Relaxed structures: Sc3CuO

Films of Sc3CuO with (110) faces were cut to different thicknesses. Each has the bulk's composition, and bare surfaces. Indices refer to the conventional cell of the ordered crystal (Cmcm). The in-plane lattice was held at the bulk's, and all atoms relaxed.

The (110) surface of Sc3CuO (Cmcm), 6.3 Å film, relaxed in r2SCAN:
20
Lattice="8.6538 0 0 0 5.8769 0 0 0 18.4561" pbc="T T F"
Sc 0.349 0.871 6.632
Sc 3.978 0.871 6.632
Sc 2.163 4.376 7.484
Cu 6.49 1.697 7.595
O 0.043 4.886 7.634
O 4.283 4.886 7.634
Sc 6.49 4.97 7.558
Cu 2.163 1.763 8.286
Sc 4.619 3.039 8.891
Sc 8.362 3.039 8.891
Sc 0.292 0.055 9.565
Sc 4.035 0.055 9.565
Cu 6.49 1.332 10.171
O 4.37 4.086 10.822
O 8.61 4.086 10.822
Cu 2.163 1.398 10.861
Sc 2.163 4.001 10.899
Sc 6.49 4.595 10.972
Sc 4.676 2.223 11.824
Sc 8.305 2.223 11.824

The (110) surface of Sc3CuO (Cmcm), 6.3 Å film, relaxed in PBEsol:
20
Lattice="8.5738 0 0 0 5.8085 0 0 0 18.4561" pbc="T T F"
Sc 0.226 0.871 6.647
Sc 4.061 0.871 6.647
Sc 2.143 4.397 7.533
O 0.033 4.819 7.594
O 4.254 4.819 7.594
Sc 6.43 4.836 7.597
Cu 6.43 1.652 7.754
Cu 2.143 1.69 8.186
Sc 4.494 3.007 8.897
Sc 8.367 3.007 8.897
Sc 0.207 0.052 9.56
Sc 4.08 0.052 9.56
Cu 6.43 1.369 10.27
Cu 2.143 1.407 10.702
Sc 2.143 4.031 10.859
O 4.32 4.048 10.863
O 8.541 4.048 10.863
Sc 6.43 4.47 10.923
Sc 4.513 2.187 11.809
Sc 8.348 2.187 11.809

The (110) surface of Sc3CuO (Cmcm), 9.4 Å film, relaxed in r2SCAN:
30
Lattice="8.6538 0 0 0 5.8769 0 0 0 21.5881" pbc="T T F"
Sc 0.377 0.936 6.669
Sc 3.95 0.936 6.669
Cu 6.49 1.958 7.19
Sc 2.163 4.393 7.467
O 0.04 5.019 7.684
O 4.287 5.019 7.684
Sc 6.49 5.265 7.657
Cu 2.163 1.846 8.263
Sc 4.784 3.136 8.834
Sc 8.197 3.136 8.834
Sc 0.553 0.044 9.673
Sc 3.774 0.044 9.673
Cu 6.49 1.249 9.77
Sc 2.163 3.359 10.578
O 0 4.022 10.794
O 4.327 4.022 10.794
Sc 6.49 4.685 11.01
Cu 2.163 0.918 11.818
Sc 4.88 2.123 11.915
Sc 8.101 2.123 11.915
Sc 0.457 4.908 12.754
Sc 3.87 4.908 12.754
Cu 6.49 0.321 13.325
Sc 2.163 2.779 13.932
O 4.366 3.025 13.904
O 8.614 3.025 13.904
Sc 6.49 3.651 14.121
Cu 2.163 0.209 14.398
Sc 4.704 1.231 14.919
Sc 8.276 1.231 14.919

The (110) surface of Sc3CuO (Cmcm), 9.4 Å film, relaxed in PBEsol:
30
Lattice="8.5738 0 0 0 5.8085 0 0 0 21.5881" pbc="T T F"
Sc 0.358 0.94 6.699
Sc 3.929 0.94 6.699
Cu 6.43 1.956 7.221
Sc 2.143 4.354 7.495
O 0.044 4.963 7.699
O 4.243 4.963 7.699
Sc 6.43 5.204 7.691
Cu 2.143 1.818 8.285
Sc 4.721 3.107 8.848
Sc 8.139 3.107 8.848
Sc 0.538 0.053 9.694
Sc 3.749 0.053 9.694
Cu 6.43 1.24 9.766
Sc 2.143 3.324 10.593
O 0 3.975 10.794
O 4.287 3.975 10.794
Sc 6.43 4.626 10.995
Cu 2.143 0.902 11.822
Sc 4.825 2.088 11.894
Sc 8.036 2.088 11.894
Sc 0.434 4.843 12.74
Sc 3.853 4.843 12.74
Cu 6.43 0.324 13.303
Sc 2.143 2.746 13.897
O 4.331 2.987 13.889
O 8.529 2.987 13.889
Sc 6.43 3.596 14.093
Cu 2.143 0.186 14.367
Sc 4.645 1.202 14.889
Sc 8.216 1.202 14.889

The (110) surface of Sc3CuO (Cmcm), 12.5 Å film, relaxed in r2SCAN:
40
Lattice="8.6538 0 0 0 5.8769 0 0 0 24.72" pbc="T T F"
Sc 0.379 0.938 6.661
Sc 3.948 0.938 6.661
Cu 6.49 1.95 7.201
Sc 2.163 4.39 7.457
Sc 6.49 5.252 7.633
O 0.042 5.009 7.667
O 4.285 5.009 7.667
Cu 2.163 1.837 8.276
Sc 4.782 3.127 8.834
Sc 8.199 3.127 8.834
Sc 0.514 0.047 9.649
Sc 3.813 0.047 9.649
Cu 6.49 1.25 9.797
Sc 2.163 3.406 10.586
O 4.333 4.045 10.787
O 8.648 4.045 10.787
Sc 6.49 4.673 10.977
Cu 2.163 0.885 11.593
Sc 4.876 2.172 11.93
Sc 8.105 2.172 11.93
Sc 0.549 4.945 12.79
Sc 3.778 4.945 12.79
Cu 6.49 0.355 13.127
Sc 2.163 2.444 13.743
O 0.006 3.071 13.933
O 4.321 3.071 13.933
Sc 6.49 3.71 14.134
Cu 2.163 5.867 14.923
Sc 4.841 1.193 15.071
Sc 8.14 1.193 15.071
Sc 0.455 3.989 15.886
Sc 3.872 3.989 15.886
Cu 6.49 5.28 16.444
Sc 2.163 1.865 17.087
O 4.369 2.108 17.053
O 8.612 2.108 17.053
Sc 6.49 2.726 17.263
Cu 2.163 5.166 17.519
Sc 4.706 0.301 18.059
Sc 8.275 0.301 18.059

The (110) surface of Sc3CuO (Cmcm), 12.5 Å film, relaxed in PBEsol:
40
Lattice="8.5738 0 0 0 5.8085 0 0 0 24.72" pbc="T T F"
Sc 0.352 0.939 6.698
Sc 3.935 0.939 6.698
Cu 6.43 1.946 7.258
Sc 2.143 4.354 7.502
O 0.046 4.957 7.686
O 4.241 4.957 7.686
Sc 6.43 5.186 7.685
Cu 2.143 1.803 8.309
Sc 4.716 3.103 8.865
Sc 8.145 3.103 8.865
Sc 0.496 0.058 9.672
Sc 3.791 0.058 9.672
Cu 6.43 1.243 9.809
Sc 2.143 3.382 10.595
O 4.289 4.001 10.81
O 8.571 4.001 10.81
Sc 6.43 4.621 10.972
Cu 2.143 0.874 11.601
Sc 4.817 2.145 11.929
Sc 8.044 2.145 11.929
Sc 0.53 4.889 12.791
Sc 3.757 4.889 12.791
Cu 6.43 0.351 13.119
Sc 2.143 2.412 13.748
O 0.002 3.033 13.91
O 4.284 3.033 13.91
Sc 6.43 3.652 14.125
Cu 2.143 5.791 14.911
Sc 4.783 1.167 15.048
Sc 8.078 1.167 15.048
Sc 0.429 3.93 15.855
Sc 3.858 3.93 15.855
Cu 6.43 5.23 16.411
Sc 2.143 1.848 17.035
O 4.333 2.077 17.034
O 8.528 2.077 17.034
Sc 6.43 2.68 17.218
Cu 2.143 5.087 17.462
Sc 4.639 0.286 18.022
Sc 8.222 0.286 18.022
